Relaxed structures: FeCoNiAl

One point defect at a time was put into FeCoNiAl: Ni-on-Al antisite; Al-on-Fe antisite; Ni-on-Fe antisite. The perfect cell has 32 atoms. Its lattice was held, and the atoms relaxed.

FeCoNiAl (F-43m), spin-polarized, relaxed in r2SCAN:
{"group": "F-43m", "cell": {"a": 5.718}, "sites": [["Al", "4b", 0, 0, 0.5], ["Co", "4d", 0.25, 0.25, 0.75], ["Fe", "4a", 0, 0, 0], ["Ni", "4c", 0.25, 0.25, 0.25]]}

A neutral Ni-on-Al antisite in FeCoNiAl (F-43m), 32-atom cell, spin-polarized, relaxed in r2SCAN:
{"group": "F-43m", "cell": {"a": 11.436}, "sites": [["Al", "4c", 0.25, 0.25, 0.25], ["Al", "24f", 0, 0, 0.2503], ["Co", "16e", 0.1256, 0.1256, 0.1256], ["Co", "16e", 0.1261, 0.1261, 0.6261], ["Fe", "4a", 0, 0, 0], ["Fe", "4b", 0, 0, 0.5], ["Fe", "24g", 0.0038, 0.25, 0.75], ["Ni", "4d", 0.25, 0.25, 0.75], ["Ni", "16e", 0.1228, 0.1228, 0.8772], ["Ni", "16e", 0.1256, 0.1256, 0.3744]]}

A neutral Ni-on-Al antisite in FeCoNiAl (F-43m), 32-atom cell, spin-polarized, relaxed in PBEsol:
{"group": "F-43m", "cell": {"a": 11.307}, "sites": [["Al", "4c", 0.25, 0.25, 0.25], ["Al", "24f", 0, 0, 0.2509], ["Co", "16e", 0.1252, 0.1252, 0.1252], ["Co", "16e", 0.1253, 0.1253, 0.6253], ["Fe", "4a", 0, 0, 0], ["Fe", "4b", 0, 0, 0.5], ["Fe", "24g", 0.0042, 0.25, 0.75], ["Ni", "4d", 0.25, 0.25, 0.75], ["Ni", "16e", 0.1238, 0.1238, 0.8762], ["Ni", "16e", 0.1263, 0.1263, 0.3737]]}

A neutral Al-on-Fe antisite in FeCoNiAl (F-43m), 32-atom cell, spin-polarized, relaxed in r2SCAN:
{"group": "F-43m", "cell": {"a": 11.436}, "sites": [["Al", "4a", 0, 0, 0], ["Al", "4c", 0.25, 0.25, 0.25], ["Al", "4d", 0.25, 0.25, 0.75], ["Al", "24f", 0, 0, 0.25], ["Co", "16e", 0.1248, 0.1248, 0.6248], ["Co", "16e", 0.1262, 0.1262, 0.1262], ["Fe", "4b", 0, 0, 0.5], ["Fe", "24g", 0, 0.25, 0.25], ["Ni", "16e", 0.1248, 0.1248, 0.3752], ["Ni", "16e", 0.1254, 0.1254, 0.8746]]}

A neutral Al-on-Fe antisite in FeCoNiAl (F-43m), 32-atom cell, spin-polarized, relaxed in PBEsol:
{"group": "F-43m", "cell": {"a": 11.307}, "sites": [["Al", "4a", 0, 0, 0], ["Al", "4c", 0.25, 0.25, 0.25], ["Al", "4d", 0.25, 0.25, 0.75], ["Al", "24f", 0, 0, 0.2511], ["Co", "16e", 0.1254, 0.1254, 0.6254], ["Co", "16e", 0.1266, 0.1266, 0.1266], ["Fe", "4b", 0, 0, 0.5], ["Fe", "24g", 0.0002, 0.25, 0.25], ["Ni", "16e", 0.1243, 0.1243, 0.8757], ["Ni", "16e", 0.1245, 0.1245, 0.3755]]}

A neutral Ni-on-Fe antisite in FeCoNiAl (F-43m), 32-atom cell, spin-polarized, relaxed in r2SCAN:
{"group": "F-43m", "cell": {"a": 11.436}, "sites": [["Al", "4c", 0.25, 0.25, 0.25], ["Al", "4d", 0.25, 0.25, 0.75], ["Al", "24f", 0, 0, 0.2452], ["Co", "16e", 0.1239, 0.1239, 0.6239], ["Co", "16e", 0.126, 0.126, 0.126], ["Fe", "4b", 0, 0, 0.5], ["Fe", "24g", 0.0004, 0.25, 0.75], ["Ni", "4a", 0, 0, 0], ["Ni", "16e", 0.1244, 0.1244, 0.3756], ["Ni", "16e", 0.1283, 0.1283, 0.8717]]}

A neutral Ni-on-Fe antisite in FeCoNiAl (F-43m), 32-atom cell, spin-polarized, relaxed in PBEsol:
{"group": "F-43m", "cell": {"a": 11.307}, "sites": [["Al", "4c", 0.25, 0.25, 0.25], ["Al", "4d", 0.25, 0.25, 0.75], ["Al", "24f", 0, 0, 0.2468], ["Co", "16e", 0.1243, 0.1243, 0.6243], ["Co", "16e", 0.1262, 0.1262, 0.1262], ["Fe", "4b", 0, 0, 0.5], ["Fe", "24g", 0.0008, 0.25, 0.25], ["Ni", "4a", 0, 0, 0], ["Ni", "16e", 0.1237, 0.1237, 0.3763], ["Ni", "16e", 0.1268, 0.1268, 0.8732]]}
